Computed properties of RbTlIn2ICl3 (Pm)

RbTlIn2ICl3 was built from RbTlIn2I4 (P2/m) by replacing 75% of the I by Cl in an ordered pattern.

Our DFT code relaxed the cell in PBEsol, with our DFT code's soft PAW datasets, plane waves to 420 eV, Gaussian smearing of 0.02 eV. A copy was also relaxed with the hybrid HSE06 (our DFT code).

Computing times, on virtual CPUs of a shared AMD EPYC server
Method | k-points | One run
PBEsol (our DFT code) | 3×5×3 | 35 s on 1 CPU
HSE06 (our DFT code) | 2×4×2 | 86 s on 1 CPU
One run is the wall time to compute the 8-atom cell from scratch, at fixed geometry with those k-points, plus any analysis of its bands, orbitals and charges, which differs between methods. Semilocal runs correct the energies, forces and stresses of HSE06 (our DFT code) for a coarse k-mesh, and a single run's time leaves them out.

Spin-orbit coupling is left out of the properties listed below, though the crystal holds I and Tl. The formation energy's elemental references include the I2 molecule. The HSE06 k-mesh is coarse, which can put its gap about 0.05 eV off.

The crystal is monoclinic (Pm). Its primitive cell in POSCAR format:
RbTlIn2ICl3
1.0
8.0626 0 0.041
0 4.5408 0
-2.6541 0 7.6559
Rb In Cl I Tl
1 2 3 1 1
Direct
0.9511 0 0.9899
0.4742 0.5 0.9611
0.5321 0 0.5105
0.2448 0 0.7833
0.756 0 0.2883
0.7661 0.5 0.7221
0.2727 0.5 0.2385
0.0031 0.5 0.5064

Property | PBEsol | HSE06
Band gap (eV) | 1.97 | 3.01
Formation energy (eV/atom) | −1.032 | −1.113
Volume per atom (Å³) | 35.10 | 38.96
Bulk modulus (GPa) | n/a | 9
Harmonic-mean electron mass (m_e) | n/a | 0.510
Harmonic-mean hole mass (m_e) | n/a | 0.60

In PBEsol the gap is nearly direct; the valence edge is mainly Cl p and In s; the conduction edge is mainly In p and Tl p. r2SCAN in the program VASP has no result, as it relaxes the crystal to another structure. mBEEF in the program VASP has no result, as its relaxation didn't settle in 14 steps.

At 0 K, PBEsol finds almost no stiffness against one strain, though HSE06 finds no imaginary vibration at the zone centre.